Computed properties of SnPt2S2Se4 (C2)

The starting structure is that of PtSe2 (P-3m1), with 1/3 of the Pt replaced by Sn and 1/3 of the Se replaced by S in one ordered arrangement.

Method
Structure relaxed by r2SCAN+D3(BJ) in the program VASP. Also run on that structure: the hybrid HSE06@PBE (GPAW). Relaxed separately: rev-vdW-DF2 (VASP).

Computing times, on virtual CPUs of a shared Intel Xeon server
Method | k-points | One run
r2SCAN+D3(BJ) (VASP) | 5×5×5 | not given
r2SCAN+D3(BJ) (GPAW) | 5×5×5 | 2.9 min on 8 CPUs
rev-vdW-DF2 (VASP) | 5×5×5 | not given
r2SCAN (GPAW) | 5×5×5 | 2.9 min on 8 CPUs
HSE06@PBE (GPAW) | 3×3×3 | 2.8 min on 2 CPUs
One run is the wall time to compute the 9-atom cell from scratch, at fixed geometry with those k-points, plus any analysis of its bands, orbitals and charges, which differs between methods.

Spin-orbit coupling is left out of the properties listed below, though the crystal holds Pt. The formation energy's elemental references include the S8 molecule.

Structure
The crystal is monoclinic (C2). Its primitive cell in fractional coordinates:
a, b, c = 6.372, 6.372, 5.884 Å; α, β, γ = 91.51°, 91.51°, 120.19°
S 0.0133 0.3673 0.2143
S 0.6327 0.9867 0.7857
Se 0.3457 0.3429 0.7583
Se 0.9884 0.6365 0.7553
Se 0.6571 0.6543 0.2417
Se 0.3635 0.0116 0.2447
Sn 0.9965 0.0035 0
Pt 0.6699 0.3301 0
Pt 0.3328 0.6672 0

Properties
Property | r2SCAN+D3(BJ) | HSE06@PBE | rev-vdW-DF2
Band gap (eV) | 0.94 | 1.26 | 0.50
Formation energy (eV/atom) | −0.485 | n/a | −0.417
Volume per atom (Å³) | 22.91 | n/a | 22.96
Harmonic-mean hole mass (m_e) | 0.69 | n/a | 0.45

In r2SCAN+D3(BJ) the gap is nearly direct; the valence edge is mainly Se p and S p; the conduction edge is mainly Pt d and Se p.

Stability
At 0 K, the machine-learned potential PET-MAD-S 1.6+D3(BJ) finds no imaginary vibration in a supercell of 72 atoms.